Relaxed structures: Cd3ZnS2Se2

In Cd3ZnS2Se2, a fraction x of the S atoms was replaced by Te. Every composition used one cell of 8 atoms with 2 of these sites, and the atoms and the lattice relaxed.

Cd3ZnS2Se2 (Cmm2), relaxed in LDA (VASP):
{"group": "Cmm2", "cell": {"a": 8.145, "b": 8.204, "c": 5.782}, "sites": [["Cd", "2b", 0, 0.5, 0.0087], ["Cd", "4c", 0.25, 0.25, 0.4868], ["S", "4d", 0.2372, 0, 0.2378], ["Se", "4e", 0, 0.2367, 0.7635], ["Zn", "2a", 0, 0, 0.0151]]}
